Relaxed structures: NaNbO3

Shear strain was applied to NaNbO3 between [001] and [110]. The strain is the decrease of the right angle between them, in hundredths of a radian. Only the atoms relaxed in the strained cells.

NaNbO3 (P4mm), unstable to distortion according to a learned potential, relaxed in LDA (VASP):
{"group": "P4mm", "cell": {"a": 3.891, "c": 3.986}, "sites": [["Na", "1a", 0, 0, 0.9461], ["Nb", "1b", 0.5, 0.5, 0.4936], ["O", "1b", 0.5, 0.5, 0.0302], ["O", "2c", 0, 0.5, 0.5475]]}

NaNbO3 (P4mm), +1.8% shear strain between [001] and [110], relaxed in HSE06 (VASP):
{"group": "Cm", "cell": {"a": 5.517, "b": 5.517, "c": 4.051, "beta": 91.03}, "sites": [["Na", "2a", 0.0126, 0, 0.9485], ["Nb", "2a", 0.0064, 0.5, 0.4875], ["O", "2a", 0.4944, 0, 0.0372], ["O", "4b", 0.2433, 0.2481, 0.5458]]}

NaNbO3 (P4mm), +1.8% shear strain between [001] and [110], relaxed in PBEsol (Quantum ESPRESSO):
{"group": "Cm", "cell": {"a": 5.544, "b": 5.544, "c": 4.031, "beta": 91.03}, "sites": [["Na", "2a", 0.014, 0, 0.9575], ["Nb", "2a", 0.0069, 0.5, 0.4904], ["O", "2a", 0.4937, 0, 0.0313], ["O", "4b", 0.2427, 0.2472, 0.5429]]}

NaNbO3 (P4mm), +1.8% shear strain between [001] and [110], relaxed in r2SCAN (VASP):
{"group": "Cm", "cell": {"a": 5.538, "b": 5.538, "c": 4.06, "beta": 91.03}, "sites": [["Na", "2a", 0.0162, 0, 0.9435], ["Nb", "2a", 0.0061, 0.5, 0.4887], ["O", "2a", 0.4927, 0, 0.0359], ["O", "4b", 0.2425, 0.2476, 0.5484]]}

NaNbO3 (P4mm), +1.8% shear strain between [001] and [110], relaxed in LDA (VASP):
{"group": "Cm", "cell": {"a": 5.504, "b": 5.504, "c": 3.984, "beta": 91.03}, "sites": [["Na", "2a", 0.0136, 0, 0.9487], ["Nb", "2a", 0.0047, 0.5, 0.4939], ["O", "2a", 0.4936, 0, 0.0295], ["O", "4b", 0.2441, 0.2474, 0.5464]]}

NaNbO3 (P4mm), +3.6% shear strain between [001] and [110], relaxed in HSE06 (VASP):
{"group": "Cm", "cell": {"a": 5.518, "b": 5.517, "c": 4.052, "beta": 92.06}, "sites": [["Na", "2a", 0.4828, 0.5, 0.053], ["Nb", "2a", 0.4929, 0, 0.5123], ["O", "2a", 0.0082, 0.5, 0.9626], ["O", "4b", 0.258, 0.2523, 0.4536]]}

NaNbO3 (P4mm), +3.6% shear strain between [001] and [110], relaxed in PBEsol (Quantum ESPRESSO):
{"group": "Cm", "cell": {"a": 5.545, "b": 5.544, "c": 4.032, "beta": 92.06}, "sites": [["Na", "2a", 0.4816, 0.5, 0.0433], ["Nb", "2a", 0.4927, 0, 0.5095], ["O", "2a", 0.0086, 0.5, 0.9687], ["O", "4b", 0.2585, 0.2532, 0.4568]]}

NaNbO3 (P4mm), +3.6% shear strain between [001] and [110], relaxed in r2SCAN (VASP):
{"group": "Cm", "cell": {"a": 5.538, "b": 5.538, "c": 4.06, "beta": 92.06}, "sites": [["Na", "2a", 0.4825, 0.5, 0.0559], ["Nb", "2a", 0.4933, 0, 0.5115], ["O", "2a", 0.0085, 0.5, 0.9643], ["O", "4b", 0.2578, 0.2526, 0.4517]]}

NaNbO3 (P4mm), +3.6% shear strain between [001] and [110], relaxed in LDA (VASP):
{"group": "Cm", "cell": {"a": 5.504, "b": 5.504, "c": 3.985, "beta": 92.06}, "sites": [["Na", "2a", 0.4809, 0.5, 0.0524], ["Nb", "2a", 0.4948, 0, 0.5058], ["O", "2a", 0.0091, 0.5, 0.9703], ["O", "4b", 0.2576, 0.2531, 0.4533]]}

NaNbO3 (P4mm), +5.4% shear strain between [001] and [110], relaxed in HSE06 (VASP):
{"group": "Cm", "cell": {"a": 5.519, "b": 5.517, "c": 4.052, "beta": 93.09}, "sites": [["Na", "2a", 0.4783, 0.5, 0.0544], ["Nb", "2a", 0.4924, 0, 0.5121], ["O", "2a", 0.0106, 0.5, 0.9624], ["O", "4b", 0.2593, 0.2527, 0.4531]]}

NaNbO3 (P4mm), +5.4% shear strain between [001] and [110], relaxed in PBEsol (Quantum ESPRESSO):
{"group": "Cm", "cell": {"a": 5.546, "b": 5.544, "c": 4.032, "beta": 93.09}, "sites": [["Na", "2a", 0.478, 0.5, 0.045], ["Nb", "2a", 0.4924, 0, 0.5093], ["O", "2a", 0.0107, 0.5, 0.9684], ["O", "4b", 0.2594, 0.2535, 0.4562]]}

NaNbO3 (P4mm), +5.4% shear strain between [001] and [110], relaxed in r2SCAN (VASP):
{"group": "Cm", "cell": {"a": 5.54, "b": 5.538, "c": 4.061, "beta": 93.09}, "sites": [["Na", "2a", 0.478, 0.5, 0.0564], ["Nb", "2a", 0.4929, 0, 0.5114], ["O", "2a", 0.0109, 0.5, 0.9643], ["O", "4b", 0.2591, 0.2531, 0.4515]]}

NaNbO3 (P4mm), +5.4% shear strain between [001] and [110], relaxed in LDA (VASP):
{"group": "Cm", "cell": {"a": 5.506, "b": 5.504, "c": 3.986, "beta": 93.09}, "sites": [["Na", "2a", 0.4768, 0.5, 0.0544], ["Nb", "2a", 0.4946, 0, 0.5055], ["O", "2a", 0.0113, 0.5, 0.9699], ["O", "4b", 0.2587, 0.2536, 0.4527]]}
